Computed properties of In3As2P (Cmc21)

This crystal was built from InP (P63mc) by replacing 66.7% of the P by As in an ordered pattern.

PBEsol: plane-wave DFT (our DFT code), gave the structure
PBE0: hybrid DFT (VASP), at the PBEsol geometry
MACE-MPA-0+D3(BJ): machine-learned potential, relaxed for itself

Computing times, on virtual CPUs of a shared Intel Xeon (Granite Rapids) server
Method | k-points | One run
PBEsol (our DFT code) | 3×4×4 | 3.9 min on 1 CPU
r2SCAN (our DFT code) | 3×4×4 | 85 s on 1 CPU
PBE0 (VASP) | 2×2×2 | not given
MACE-MPA-0+D3(BJ) | n/a | 1.2 s on 1 CPU
One run is the wall time to compute the 12-atom cell from scratch, at fixed geometry with those k-points, plus any analysis of its bands, orbitals and charges, which differs between methods.

The formation energy's elemental references include orthorhombic P. The hardness isn't simulated, but is estimated as 0.151 times the shear modulus, by Teter's empirical rule. In tests on known covalent crystals, that was typically within 20% of the measured hardness, and at times 50% off. It leaves out the hardening of real samples by alloying, dopants and other defects.

Band gap (eV): PBEsol gives 0.00, PBE0 gives 1.54
Formation energy (eV/atom): PBEsol gives −0.189, MACE-MPA-0+D3(BJ) gives −0.195
Volume per atom (Å³): PBEsol gives 27.22, MACE-MPA-0+D3(BJ) gives 27.65
Bulk modulus (GPa): PBEsol gives 58, MACE-MPA-0+D3(BJ) gives 63
Vickers hardness estimate (GPa): PBEsol gives 4.1, MACE-MPA-0+D3(BJ) gives 3.8

It has no band gap in PBEsol. The tight-binding model GFN1-xTB disagrees on the Vickers hardness estimate, giving 2.5 GPa.

At 0 K, PBEsol finds no imaginary vibration at the zone centre.

{"space_group": "Cmc21 (No. 36)", "abc_angstrom": [12.732, 7.35, 6.98], "angles": [90, 90, 90], "sites": [["P", "4a", 0, 0.3363, 0.3749], ["As", "8b", 0.3346, 0.3323, 0.3744], ["In", "4a", 0, 0.3408, 0.0083], ["In", "8b", 0.1628, 0.1709, 0.4965]]}